Relaxed structures: PdCu

In PdCu, one Cu atom in 16 was replaced by Be or Hf. All runs used one cell of 32 atoms, in which the atoms and the lattice relaxed.

Be substituting for Cu in PdCu (Pm-3m), 1 in 16, relaxed in r2SCAN (VASP):
{"group": "Fm-3m", "cell": {"a": 11.898}, "sites": [["Be", "4b", 0, 0, 0.5], ["Cu", "4a", 0, 0, 0], ["Cu", "8c", 0.25, 0.25, 0.25], ["Cu", "24d", 0, 0.25, 0.25], ["Cu", "24e", 0, 0, 0.2469], ["Pd", "32f", 0.121, 0.121, 0.379], ["Pd", "32f", 0.1258, 0.1258, 0.1258]]}

Be substituting for Cu in PdCu (Pm-3m), 1 in 16, relaxed in PBEsol (VASP):
{"group": "Fm-3m", "cell": {"a": 11.817}, "sites": [["Be", "4b", 0, 0, 0.5], ["Cu", "4a", 0, 0, 0], ["Cu", "8c", 0.25, 0.25, 0.25], ["Cu", "24d", 0, 0.25, 0.25], ["Cu", "24e", 0, 0, 0.247], ["Pd", "32f", 0.1212, 0.1212, 0.3788], ["Pd", "32f", 0.1257, 0.1257, 0.1257]]}

Hf substituting for Cu in PdCu (Pm-3m), 1 in 16, relaxed in r2SCAN (VASP):
{"group": "Fm-3m", "cell": {"a": 12.005}, "sites": [["Cu", "4a", 0, 0, 0], ["Cu", "8c", 0.25, 0.25, 0.25], ["Cu", "24d", 0, 0.25, 0.25], ["Cu", "24e", 0, 0, 0.2488], ["Hf", "4b", 0, 0, 0.5], ["Pd", "32f", 0.125, 0.125, 0.125], ["Pd", "32f", 0.127, 0.127, 0.373]]}

Hf substituting for Cu in PdCu (Pm-3m), 1 in 16, relaxed in PBEsol (VASP):
{"group": "Fm-3m", "cell": {"a": 11.922}, "sites": [["Cu", "4a", 0, 0, 0], ["Cu", "8c", 0.25, 0.25, 0.25], ["Cu", "24d", 0, 0.25, 0.25], ["Cu", "24e", 0, 0, 0.2491], ["Hf", "4b", 0, 0, 0.5], ["Pd", "32f", 0.1249, 0.1249, 0.1249], ["Pd", "32f", 0.1273, 0.1273, 0.3727]]}
